Crystal record: Na2TaNbO6 (R-3)

Na2TaNbO6 was built from Li2TaNbO6 (R-3; itself made from LiNbO3 by substitution) by replacing Li by Na.

How was it computed?
PBEsol: plane-wave DFT (Quantum ESPRESSO), gave the structure
HSE03: hybrid DFT (VASP), at the PBEsol geometry
MACE-MPA-0+D3(BJ): machine-learned potential, relaxed for itself
SCAN: meta-GGA DFT (VASP), at the PBEsol geometry

Computing times, on virtual CPUs of a shared server
Method | k-points | One run
PBEsol (Quantum ESPRESSO) | 6×6×6 | 3 min on 2 CPUs
SCAN (VASP) | 6×6×6 | not given
HSE03 (VASP) | 3×3×3 | not given
MACE-MPA-0+D3(BJ) | n/a | under 1 s on 1 CPU
One run is the wall time to compute the 10-atom cell from scratch, at fixed geometry with those k-points, plus any analysis of its bands, orbitals and charges, which differs between methods.

Where are the atoms?
data_Na2TaNbO6
_symmetry_space_group_name_H-M 'R-3'
_symmetry_Int_Tables_number 148
_cell_length_a 5.498
_cell_length_b 5.498
_cell_length_c 13.591
_cell_angle_alpha 90
_cell_angle_beta 90
_cell_angle_gamma 120
loop_
_atom_site_label
_atom_site_fract_x
_atom_site_fract_y
_atom_site_fract_z
Na1 0 0 0.2499
O1 0.2292 0.3335 0.0834
Nb1 0 0 0.5
Ta1 0 0 0

Na has 3 O at 2.41 Å; Ta has 6 O at 1.98 Å; Nb has 6 O at 1.98 Å.

What does the calculation predict?
Property | PBEsol | HSE03 | MACE-MPA-0+D3(BJ) | SCAN
Band gap (eV) | 2.33 | 3.44 | n/a | 2.74
Formation energy (eV/atom) | −2.640 | n/a | −2.738 | n/a
Volume per atom (Å³) | 11.86 | n/a | 12.05 | n/a

In PBEsol the gap is nearly direct; the valence edge is mainly O p; the conduction edge is mainly Nb d and Ta d.

What is known of its stability?
At 0 K, MACE-MPA-0+D3(BJ) finds it unstable, with imaginary vibration at the zone centre (down to 109i cm⁻¹).